Monoclinic Sc8RuPtPd4Zn2 from first principles

This crystal was derived from Sc4CoPd2Zn (R-3m) by replacing Co by Ru, then replacing 50% of the Ru by Pt in an ordered pattern.

Structure relaxed by r2SCAN in our DFT code. Relaxed separately: the hybrid HSE06 (our DFT code) and PBEsol (our DFT code).

Computing times, on virtual CPUs of a shared AMD EPYC server
Method | k-points | One run
r2SCAN (our DFT code) | 7×4×7 | 2.1 min on 2 CPUs
r2SCAN (VASP) | 7×4×7 | not given
PBEsol (our DFT code) | 7×4×7 | 1.9 min on 1 CPU
HISS (our DFT code) | 7×4×7 | 1.8 min on 16 CPUs
HSE06 (our DFT code) | 7×4×7 | 1.7 min on 16 CPUs
One run is the wall time to compute the 16-atom cell from scratch, at fixed geometry with those k-points, plus any analysis of its bands, orbitals and charges, which differs between methods.

HSE06 tends to make a metal's bands too wide and its moments too large, so a GGA is often nearer to measurement. The density of states is a broadened average over interpolated bands, and can be 20% or more from the value at the Fermi level itself.

data_Sc8RuPtPd4Zn2
_symmetry_space_group_name_H-M 'C2/m'
_symmetry_Int_Tables_number 12
_cell_length_a 15.481
_cell_length_b 4.643
_cell_length_c 8.037
_cell_angle_alpha 90
_cell_angle_beta 99.92
_cell_angle_gamma 90
loop_
_atom_site_label
_atom_site_fract_x
_atom_site_fract_y
_atom_site_fract_z
Sc1 0.1836 0 0.0611
Sc2 0.318 0 0.439
Sc3 0.0594 0 0.6823
Sc4 0.5577 0 0.1908
Pt1 0 0 0
Ru1 0 0.5 0.5
Zn1 0.7482 0 0.2491
Pd1 0.3721 0 0.1252
Pd2 0.1254 0 0.376

Property | Method and value
Formation energy (eV/atom) | r2SCAN gives −0.835, HSE06 gives −0.915, PBEsol gives −0.782
Volume per atom (Å³) | r2SCAN gives 17.78, HSE06 gives 17.93, PBEsol gives 17.35
Bulk modulus (GPa) | PBEsol gives 118
Density of states within 0.4 eV of E_F (states/eV per atom) | r2SCAN gives 0.58, HSE06 gives 0.45, PBEsol gives 0.66
Shear modulus (GPa) | PBEsol gives 45

It has no band gap in r2SCAN. It has none in HISS or HSE06 either. The machine-learned potential SevenNet-l3i5 disagrees on the shear modulus, giving 19 GPa.

At 0 K, PBEsol finds no imaginary vibration at the zone centre. Its r2SCAN energy of mixing from Sc4RuPd2Zn and Sc4PtPd2Zn in the R-3m structure is −4 meV/atom.